Relaxed structures: HfZr2N3

Films of HfZr2N3 with (110) faces were cut to different thicknesses. Each has the bulk's composition, and bare surfaces. Indices refer to the conventional cell of the ordered crystal (I4/mmm). On the cubic axes of the simpler crystal in which Zr and Hf aren't told apart, (110) is of the type {100}. The in-plane lattice was held at the bulk's, and all atoms relaxed.

The (110) surface of HfZr2N3 (I4/mmm), 4.6 Å film, relaxed in PBE (VASP):
12
Lattice="4.5764 0 0 -2.2882 6.8673 0 0 0 15.2875" pbc="T T F"
N 0 2.227 6.425
N 2.288 4.64 6.425
Hf 0 0 6.583
N 2.288 0 6.57
Zr 2.288 2.336 6.589
Zr 0 4.532 6.589
N 0 0 8.718
Hf 2.288 0 8.705
Zr 0 2.336 8.699
Zr 2.288 4.532 8.699
N 2.288 2.227 8.863
N 0 4.64 8.863

The (110) surface of HfZr2N3 (I4/mmm), 6.9 Å film, relaxed in PBE (VASP):
18
Lattice="4.5764 0 0 -2.2882 6.8673 0 0 0 17.5751" pbc="T T F"
N 0 2.238 6.395
N 2.288 4.629 6.395
N 2.288 0 6.46
Zr 2.288 2.298 6.626
Zr 0 4.57 6.626
Hf 0 0 6.65
N 0 0 8.788
Hf 2.288 0 8.788
N 2.288 2.236 8.788
Zr 0 2.335 8.788
Zr 2.288 4.532 8.788
N 0 4.631 8.788
Hf 0 0 10.925
Zr 2.288 2.298 10.95
Zr 0 4.57 10.95
N 2.288 0 11.115
N 0 2.238 11.18
N 2.288 4.629 11.18

The (110) surface of HfZr2N3 (I4/mmm), 9.2 Å film, relaxed in PBE (VASP):
24
Lattice="4.5764 0 0 -2.2882 6.8673 0 0 0 19.8626" pbc="T T F"
N 0 2.243 6.422
N 2.288 4.625 6.422
N 2.288 0 6.509
Hf 0 0 6.636
Zr 2.288 2.308 6.598
Zr 0 4.56 6.598
N 0 0 8.754
Hf 2.288 0 8.826
N 2.288 2.235 8.771
Zr 0 2.331 8.792
Zr 2.288 4.537 8.792
N 0 4.632 8.771
Hf 0 0 11.037
N 2.288 0 11.108
N 0 2.235 11.092
Zr 2.288 2.331 11.07
Zr 0 4.537 11.07
N 2.288 4.632 11.092
Hf 2.288 0 13.226
Zr 0 2.308 13.265
Zr 2.288 4.56 13.265
N 0 0 13.354
N 2.288 2.243 13.441
N 0 4.625 13.441
